Pt5Cu7 (Cmmm)

Pt5Cu7 was derived from Ni5Cu7 (Cmmm) by replacing Ni by Pt.

Method
The DFT code relaxed the cell in PBEsol, with the DFT code's soft PAW datasets, plane waves to 420 eV, Gaussian smearing of 0.1 eV. A copy was also relaxed with the hybrid HSE06, the machine-learned potential SevenNet-l3i5 and the hybrid HSE12s.

Computing times, on virtual CPUs of a shared AMD EPYC server
Method | k-points | One run
PBEsol | 7×7×9 | 91 s on 1 CPU
r2SCAN | 7×7×9 | 83 s on 1 CPU
HSE06 | 7×7×9 | 52 s on 16 CPUs
HSE12s | 7×7×9 | 2.8 min on 16 CPUs
SevenNet-l3i5 | n/a | 1 s on 1 CPU
One run is the wall time to compute the 12-atom cell from scratch, at fixed geometry with those k-points, plus any analysis of its bands, orbitals and charges, which differs between methods.

HSE06 tends to make a metal's bands too wide and its moments too large, so a GGA is often nearer to measurement. HSE12s tends to make a metal's bands too wide and its moments too large, so a GGA is often nearer to measurement. HSE12s is a refit of the screened hybrid HSE06, with more exact exchange of half the range. The density of states is a broadened average over interpolated bands, and can be 20% or more from the value at the Fermi level itself.

Structure
The crystal is orthorhombic (Cmmm). Its primitive cell in POSCAR format:
Pt5Cu7
1.0
2.6467 -7.9534 0
2.6467 7.9534 0
0 0 3.7284
Pt Cu
5 7
Direct
0 0 0
0 0.5 0.5
0.5 0 0.5
0.8364 0.1636 0
0.1636 0.8364 0
0.5 0.5 0
0.6605 0.3395 0
0.3395 0.6605 0
0.1786 0.339 0.5
0.8214 0.661 0.5
0.339 0.1786 0.5
0.661 0.8214 0.5

Properties
Property | Method and value
Formation energy (eV/atom) | PBEsol gives −0.079, HSE06 gives −0.138, SevenNet-l3i5 gives −0.104
Volume per atom (Å³) | PBEsol gives 13.08, HSE06 gives 13.49, SevenNet-l3i5 gives 13.62, HSE12s gives 13.54
Bulk modulus (GPa) | PBEsol gives 214, SevenNet-l3i5 gives 198
Density of states within 0.4 eV of E_F (states/eV per atom) | PBEsol gives 0.63, HSE06 gives 0.44, HSE12s gives 0.43
Shear modulus (GPa) | PBEsol gives 59, SevenNet-l3i5 gives 46
Debye temperature from elasticity (K) | PBEsol gives 282, SevenNet-l3i5 gives 251

It has no band gap in PBEsol, and the states at the Fermi level are mainly Pt d. It has none in HSE06 or HSE12s either.

Stability
At 0 K, PBEsol finds no imaginary vibration at the zone centre.